Crystal record: HgIn2PbI3Cl (Cm)

HgIn2PbI3Cl was derived from HgIn2PbCl4 (C2/m) by replacing 75% of the Cl by I in an ordered pattern.

r2SCAN: meta-GGA DFT (VASP), gave the structure
HSE06: hybrid DFT (VASP), at the r2SCAN geometry
PBEsol: plane-wave DFT (GPAW), relaxed for itself
PET-OMat-S+D3(BJ): machine-learned potential, relaxed for itself

Computing times, on virtual CPUs of a shared Intel Xeon server
Method | k-points | One run
r2SCAN (VASP) | 7×7×3 | not given
PBEsol (GPAW) | 7×7×3 | 2.9 min on 4 CPUs
HSE06 (VASP) | 4×4×2 | not given
PET-OMat-S+D3(BJ) | n/a | under 1 s on 1 CPU
One run is the wall time to compute the 8-atom cell from scratch, at fixed geometry with those k-points, plus any analysis of its bands, orbitals and charges, which differs between methods.

Spin-orbit coupling is left out of the properties listed below, though the crystal holds Hg, I and Pb. The formation energy's elemental references include the I2 molecule.

Monoclinic, Cm (No. 8), with a = 13.398 Å, b = 4.570 Å, c = 10.140 Å, β = 110.5°
I 2a (0.8412, 0, 0.6814), 2a (0.1613, 0, 0.3273), 2a (0.6397, 0, 0.9429)
Cl 2a (0.3917, 0, 0.0925)
In 2a (0.8271, 0, 0.2850), 2a (0.1594, 0, 0.6650)
Hg 2a (0.4888, 0, 0.4962)
Pb 2a (0.9908, 0, 0.0096)

Pb has 2 Cl at 2.91 and 4 I at 3.23 to 3.26 Å.

At 0 K, PET-OMat-S+D3(BJ) finds no imaginary vibration in a supercell of 32 atoms.

Property | r2SCAN | HSE06 | PBEsol | PET-OMat-S+D3(BJ)
Band gap (eV) | 1.33 | 1.47 | 0.83 | n/a
Formation energy (eV/atom) | −0.739 | n/a | −0.643 | −0.776
Volume per atom (Å³) | 36.34 | n/a | 33.30 | 34.83
Bulk modulus (GPa) | n/a | n/a | n/a | 18
Harmonic-mean electron mass (m_e) | 0.374 | n/a | 0.291 | n/a
Harmonic-mean hole mass (m_e) | 0.56 | n/a | 0.60 | n/a

In r2SCAN the gap is indirect; the valence edge is mainly In s, I p and Hg s; the conduction edge is mainly In p and Hg p.